Relaxed structures: Mg2YAg

One point defect at a time was put into Mg2YAg: Mg vacancy; Ag-on-Mg antisite; B interstitial. The perfect cell has 32 atoms. Its lattice was held, and the atoms relaxed.

A neutral Mg vacancy in Mg2YAg (Cmcm), 32-atom cell, relaxed in r2SCAN:
31
Lattice="-8.8773 0 0 4.4386 0 8.0668 4.4386 10.4185 0" pbc="T T T"
Mg -4.434 3.694 0.43
Mg -0.005 3.694 0.43
Mg 2.219 8.913 0.455
Y -4.451 0.586 2.013
Y 0.012 0.586 2.013
Ag -2.219 2.803 2.025
Ag 2.219 2.782 2
Y -2.219 5.843 1.972
Y 2.219 5.829 1.962
Ag 0.003 8.009 2.024
Ag 4.436 8.009 2.024
Mg -4.446 3.705 3.575
Mg 0.007 3.705 3.575
Mg -2.219 8.879 3.595
Mg 2.219 8.911 3.629
Mg -2.219 1.499 4.475
Mg 2.219 1.491 4.468
Mg -0.001 6.733 4.478
Mg 4.44 6.733 4.478
Ag -4.443 2.396 6.037
Ag 0.004 2.396 6.037
Y -2.219 4.616 6.017
Y 2.219 4.611 6.038
Ag -2.219 7.613 6.076
Ag 2.219 7.636 6.119
Y 0.007 9.795 6.084
Y 4.432 9.795 6.084
Mg -2.219 1.549 7.613
Mg 2.219 1.504 7.631
Mg 0.016 6.732 7.633
Mg 4.423 6.732 7.633

A neutral Mg vacancy in Mg2YAg (Cmcm), 32-atom cell, relaxed in PBEsol:
31
Lattice="-8.7947 0 0 4.3974 0 8.0211 4.3974 10.3038 0" pbc="T T T"
Mg -4.394 3.666 0.43
Mg -0.004 3.666 0.43
Mg 2.199 8.823 0.45
Y -4.406 0.594 2.001
Y 0.008 0.594 2.001
Ag -2.199 2.777 2.013
Ag 2.199 2.758 1.986
Y -2.199 5.791 1.963
Y 2.199 5.78 1.952
Ag 0 7.926 2.01
Ag 4.397 7.926 2.01
Mg -4.404 3.675 3.557
Mg 0.007 3.675 3.557
Mg -2.199 8.799 3.557
Mg 2.199 8.823 3.602
Mg 2.199 1.469 4.443
Mg -2.199 1.473 4.451
Mg 0 6.647 4.454
Mg 4.397 6.647 4.454
Ag -4.4 2.366 6.008
Ag 0.002 2.366 6.008
Y -2.199 4.549 5.993
Y 2.199 4.549 6.007
Ag -2.199 7.525 6.035
Y -0.001 9.676 6.045
Y 4.398 9.676 6.045
Ag 2.199 7.558 6.082
Mg -2.199 1.482 7.577
Mg 2.199 1.48 7.588
Mg 0.022 6.655 7.591
Mg 4.375 6.655 7.591

A neutral Ag-on-Mg antisite in Mg2YAg (Cmcm), 32-atom cell, relaxed in r2SCAN:
32
Lattice="-8.8773 0 0 4.4386 0 8.0668 4.4386 10.4185 0" pbc="T T T"
Mg -4.433 3.694 0.437
Mg -0.005 3.694 0.437
Mg 2.219 8.905 0.452
Ag -2.219 9.069 0.459
Y -4.509 0.571 1.969
Y 0.07 0.571 1.969
Ag -2.219 2.794 2.008
Ag 2.219 2.82 2.031
Y 2.219 5.83 2.007
Y -2.219 5.855 1.956
Ag 0.006 8.001 2.018
Ag 4.433 8.001 2.018
Mg -4.423 3.694 3.584
Mg -0.016 3.694 3.584
Mg -2.219 8.896 3.586
Mg 2.219 8.905 3.599
Mg -2.219 1.502 4.45
Mg 2.219 1.486 4.486
Mg -0.014 6.727 4.474
Mg 4.453 6.727 4.474
Ag -4.434 2.392 6.049
Ag -0.005 2.392 6.049
Y 2.219 4.583 6.027
Y -2.219 4.609 6.052
Ag -2.219 7.637 6.064
Ag 2.219 7.58 6.067
Y 0.067 9.792 6.124
Y 4.371 9.792 6.124
Mg -2.219 1.513 7.63
Mg 2.219 1.494 7.628
Mg 0.019 6.737 7.628
Mg 4.42 6.737 7.628

A neutral Ag-on-Mg antisite in Mg2YAg (Cmcm), 32-atom cell, relaxed in PBEsol:
32
Lattice="-8.7947 0 0 4.3974 0 8.0211 4.3974 10.3038 0" pbc="T T T"
Mg -4.392 3.667 0.436
Mg -0.005 3.667 0.436
Ag -2.199 8.958 0.45
Mg 2.199 8.817 0.454
Y -4.475 0.576 1.948
Y 0.078 0.576 1.948
Y -2.199 5.801 1.941
Ag -2.199 2.761 1.993
Ag 2.199 2.795 2.021
Y 2.199 5.78 2.002
Ag 0.004 7.918 2.007
Ag 4.394 7.918 2.007
Mg -4.378 3.663 3.564
Mg -0.019 3.663 3.564
Mg -2.199 8.81 3.557
Mg 2.199 8.818 3.575
Mg -2.199 1.476 4.425
Mg 2.199 1.457 4.462
Mg -0.017 6.642 4.45
Mg 4.415 6.642 4.45
Ag -4.391 2.364 6.016
Ag -0.006 2.364 6.016
Y 2.199 4.518 5.992
Y -2.199 4.55 6.027
Ag 2.199 7.49 6.024
Ag -2.199 7.557 6.031
Y 0.074 9.672 6.1
Y 4.323 9.672 6.1
Mg -2.199 1.48 7.588
Mg 2.199 1.466 7.581
Mg 0.026 6.661 7.587
Mg 4.371 6.661 7.587

A neutral B interstitial in Mg2YAg (Cmcm), 32-atom cell, relaxed in r2SCAN:
33
Lattice="-8.8773 0 0 4.4386 0 8.0668 4.4386 10.4185 0" pbc="T T T"
Mg -4.423 3.702 0.45
Mg -0.015 3.702 0.45
Mg -2.219 8.896 0.445
Mg 2.219 8.915 0.447
Ag -6.658 2.781 1.867
Y -4.462 0.622 1.969
Y 0.024 0.622 1.969
Ag -2.219 2.823 2.011
Y -2.219 5.855 2.02
Ag -0.009 8.029 2.046
Ag 4.447 8.029 2.046
Y 2.219 5.854 2.067
Mg -4.365 3.732 3.622
Mg -0.073 3.732 3.622
Mg 2.219 8.935 3.588
Mg -2.219 8.974 3.598
B 2.219 3.965 3.712
Mg -2.219 1.513 4.453
Mg 2.219 1.641 4.476
Mg -0.01 6.724 4.492
Mg 4.449 6.724 4.492
Y -0.006 9.795 6.027
Y 4.444 9.795 6.027
Ag -4.414 2.387 6.078
Ag -0.024 2.387 6.078
Y -2.219 4.597 6.123
Y 2.219 4.612 6.06
Ag -2.219 7.624 6.052
Ag 2.219 7.632 6.055
Mg -2.219 1.449 7.575
Mg 2.219 1.496 7.623
Mg -0.007 6.734 7.646
Mg 4.446 6.734 7.646

A neutral B interstitial in Mg2YAg (Cmcm), 32-atom cell, relaxed in PBEsol:
33
Lattice="-8.7947 0 0 4.3974 0 8.0211 4.3974 10.3038 0" pbc="T T T"
Mg -2.199 8.812 0.443
Mg 2.199 8.824 0.441
Mg -4.386 3.675 0.454
Mg -0.012 3.675 0.454
Ag 2.199 2.749 1.874
Y -4.416 0.624 1.955
Y 0.019 0.624 1.955
Ag -2.199 2.791 1.994
Y -2.199 5.807 2.01
Y 2.199 5.803 2.037
Ag -0.009 7.943 2.035
Ag 4.406 7.943 2.035
Mg -4.31 3.693 3.601
Mg -0.087 3.693 3.601
Mg 2.199 8.844 3.566
Mg -2.199 8.886 3.576
B 2.199 3.957 3.698
Mg -2.199 1.484 4.431
Mg 2.199 1.617 4.449
Mg 0.009 6.623 4.463
Mg 4.388 6.623 4.463
Ag -4.375 2.361 6.045
Ag -0.023 2.361 6.045
Y 2.199 4.549 6.044
Ag -2.199 7.531 6.009
Ag 2.199 7.552 6.023
Y -0.008 9.675 5.989
Y 4.405 9.675 5.989
Y -2.199 4.535 6.096
Mg -2.199 1.425 7.536
Mg 2.199 1.469 7.574
Mg -0.004 6.654 7.599
Mg 4.402 6.654 7.599
